Relaxed structures: BaO6

In BaO6, every O atom was replaced by S or Se. Each began in the structure of BaO6, and the atoms and the lattice relaxed within its symmetry.

BaO6 (C2/c), relaxed in PBEsol (VASP) (doubtful):
{"group": "C2/c", "cell": {"a": 7.75, "b": 6.43, "c": 8.413, "beta": 100.66}, "sites": [["Ba", "4e", 0, 0.241, 0.25], ["O", "8f", 0.0349, 0.4294, 0.959], ["O", "8f", 0.1275, 0.0162, 0.538], ["O", "8f", 0.1501, 0.1466, 0.6593]]}

BaO6 (C2/c), relaxed in SOGGA (VASP):
{"group": "C2/c", "cell": {"a": 7.745, "b": 6.414, "c": 8.391, "beta": 100.53}, "sites": [["Ba", "4e", 0, 0.2416, 0.25], ["O", "8f", 0.0347, 0.4291, 0.959], ["O", "8f", 0.1269, 0.0155, 0.5373], ["O", "8f", 0.1504, 0.1454, 0.6589]]}

BaS6 (C2/c), relaxed in SOGGA (VASP):
{"group": "C2/c", "cell": {"a": 9.86, "b": 8.083, "c": 9.057, "beta": 104.85}, "sites": [["Ba", "4e", 0, 0.2951, 0.25], ["S", "8f", 0.103, 0.4025, 0.5853], ["S", "8f", 0.1168, 0.0102, 0.5161], ["S", "8f", 0.1602, 0.1763, 0.6906]]}

BaSe6 (C2/c), unstable to distortion according to a learned potential, relaxed in SOGGA (VASP):
{"group": "C2/c", "cell": {"a": 9.845, "b": 7.181, "c": 10.72, "beta": 103.66}, "sites": [["Ba", "4e", 0, 0.1584, 0.25], ["Se", "8f", 0.0566, 0.4207, 0.918], ["Se", "8f", 0.1687, 0.2301, 0.6946], ["Se", "8f", 0.1795, 0.0011, 0.5374]]}
